NaLiZnSnSe4 (Pc)

NaLiZnSnSe4 was derived from Li2ZnGeSe4 (Pc) by replacing 50% of the Li by Na in an ordered pattern, then replacing Ge by Sn.

Method
Structure relaxed by r2SCAN in a DFT program. Relaxed separately: the hybrid HSE06 and PBEsol.

Computing times, on virtual CPUs of a shared AMD EPYC server
Method | k-points | One run
r2SCAN | 5×4×3 | 97 s on 2 CPUs
PBEsol | 5×4×3 | 2.2 min on 1 CPU
DD-r2SCANH | 3×2×2 | 2 min on 2 CPUs
HSE06 | 3×3×2 | 1.7 min on 2 CPUs
One run is the wall time to compute the 16-atom cell from scratch, at fixed geometry with those k-points, plus any analysis of its bands, orbitals and charges, which differs between methods. One run of DD-r2SCANH leaves out the run for its permittivity. Semilocal runs correct the energies, forces and stresses of HSE06 for a coarse k-mesh, and a single run's time leaves them out.

The HSE06 k-mesh is coarse, which can put its gap about 0.05 eV off.

Structure
The crystal is monoclinic (Pc). Its primitive cell in POSCAR format:
NaLiZnSnSe4
1.0
6.8538 0 0.0015
0 7.2203 0
-6.844 0 8.742
Li Na Zn Sn Se
2 2 2 2 8
Direct
0.0174 0.1576 0.0023
0.0174 0.8424 0.5023
0.7539 0.3354 0.2413
0.7539 0.6646 0.7413
0.2695 0.3146 0.7491
0.2695 0.6854 0.2491
0.5163 0.1724 0.4957
0.5163 0.8276 0.9957
0.9074 0.1747 0.5164
0.9074 0.8253 0.0164
0.6236 0.2948 0.7446
0.6236 0.7052 0.2446
0.3628 0.1555 0.9731
0.3628 0.8445 0.4731
0.1832 0.3524 0.2543
0.1832 0.6476 0.7543

Na has 4 Se at 2.80 to 2.86 Å; Li has 4 Se at 2.55 to 2.68 Å; Zn has 4 Se at 2.44 to 2.49 Å.

Properties
Property | Method and value
Band gap (eV) | r2SCAN gives 1.96, HSE06 gives 2.50, PBEsol gives 1.46
Formation energy (eV/atom) | r2SCAN gives −0.913, HSE06 gives −0.894, PBEsol gives −0.737
Volume per atom (Å³) | r2SCAN gives 27.04, HSE06 gives 27.26, PBEsol gives 26.64
Mean static permittivity | r2SCAN gives 7.9, PBEsol gives 8.6
Bulk modulus (GPa) | PBEsol gives 31
Harmonic-mean electron mass (m_e) | r2SCAN gives 0.300, HSE06 gives 0.284, PBEsol gives 0.240

In r2SCAN the gap is direct; the valence edge is mainly Se p.

Stability
At 0 K, r2SCAN finds no imaginary vibration at the zone centre.